Computed properties of Hf2Sn2PI (P4mm)

Hf2Sn2PI was built from Hf2Si2PCl (P4mm; itself made from HfSiS by substitution) by replacing Cl by I, then replacing Si by Sn.

Structure relaxed by PBE in a DFT program. Relaxed separately: the machine-learned potential PET-OMat-S and r2SCAN.

Computing times, on virtual CPUs of a shared Intel Xeon (Granite Rapids) server
Method | k-points | One run
PBE | 10×10×4 | 2.9 min on 1 CPU
r2SCAN | 10×10×4 | 1.9 min on 1 CPU
PET-OMat-S | n/a | under 1 s on 1 CPU
One run is the wall time to compute the 6-atom cell from scratch, at fixed geometry with those k-points, plus any analysis of its bands, orbitals and charges, which differs between methods.

The cell's proportions changed by 24% as it relaxed. The density of states is a broadened average over interpolated bands, and can be 20% or more from the value at the Fermi level itself. The formation energy's elemental references include the I2 molecule and orthorhombic P.

Tetragonal, P4mm (No. 99), with a = 4.017 Å, c = 8.486 Å
Sn 2c (0, 1/2, 0.999)
P 1a (0, 0, 0.618)
I 1b (1/2, 1/2, 0.386)
Hf 1a (0, 0, 0.272), 1b (1/2, 1/2, 0.726)

At 0 K, PBE finds no imaginary vibration at the zone centre.

Property | PBE | PET-OMat-S | r2SCAN
Formation energy (eV/atom) | −0.280 | −0.277 | −0.348
Volume per atom (Å³) | 22.82 | 22.62 | 22.54
Bulk modulus (GPa) | 89 | 87 | n/a
Density of states at E_F (states/eV per atom) | 0.26 | n/a | 0.22
Shear modulus (GPa) | 31 | 34 | n/a
Highest phonon at Γ (cm⁻¹) | 229 | 234 | n/a

It has no band gap in PBE, and the states at the Fermi level are mainly Hf d.